Relaxed structures: AuCuSn2

Shear strain was applied to AuCuSn2 between [100] and [001]. The strain is the decrease of the right angle between them, in hundredths of a radian. Indices refer to the conventional cell of the ordered crystal (Pmma). On the hexagonal axes of the simpler crystal in which Cu and Au aren't told apart, [001] is of the type <10-10> and [100] is of the type <0001>. Only the atoms relaxed in the strained cells.

AuCuSn2 (Pmma), relaxed in PBEsol (VASP):
{"group": "Pmma", "cell": {"a": 5.327, "b": 4.216, "c": 7.311}, "sites": [["Au", "2d", 0, 0.5, 0.5], ["Cu", "2a", 0, 0, 0], ["Sn", "2e", 0.25, 0, 0.6852], ["Sn", "2f", 0.25, 0.5, 0.147]]}

AuCuSn2 (Pmma), +1.5% shear strain between [100] and [001], relaxed in PBEsol (VASP):
{"group": "P2/m", "cell": {"a": 5.327, "b": 4.218, "c": 7.308, "beta": 90.86}, "sites": [["Au", "1f", 0, 0.5, 0.5], ["Au", "1h", 0.5, 0.5, 0.5], ["Cu", "1a", 0, 0, 0], ["Cu", "1d", 0.5, 0, 0], ["Sn", "2m", 0.2507, 0, 0.3149], ["Sn", "2n", 0.2489, 0.5, 0.8531]]}

AuCuSn2 (Pmma), +3% shear strain between [100] and [001], relaxed in PBEsol (VASP):
{"group": "P2/m", "cell": {"a": 5.328, "b": 4.218, "c": 7.309, "beta": 91.72}, "sites": [["Au", "1f", 0, 0.5, 0.5], ["Au", "1h", 0.5, 0.5, 0.5], ["Cu", "1a", 0, 0, 0], ["Cu", "1d", 0.5, 0, 0], ["Sn", "2m", 0.2514, 0, 0.3149], ["Sn", "2n", 0.2478, 0.5, 0.8532]]}

AuCuSn2 (Pmma), +4.5% shear strain between [100] and [001], relaxed in PBEsol (VASP):
{"group": "P2/m", "cell": {"a": 5.329, "b": 4.218, "c": 7.31, "beta": 92.58}, "sites": [["Au", "1f", 0, 0.5, 0.5], ["Au", "1h", 0.5, 0.5, 0.5], ["Cu", "1a", 0, 0, 0], ["Cu", "1d", 0.5, 0, 0], ["Sn", "2m", 0.2522, 0, 0.3148], ["Sn", "2n", 0.2468, 0.5, 0.8535]]}
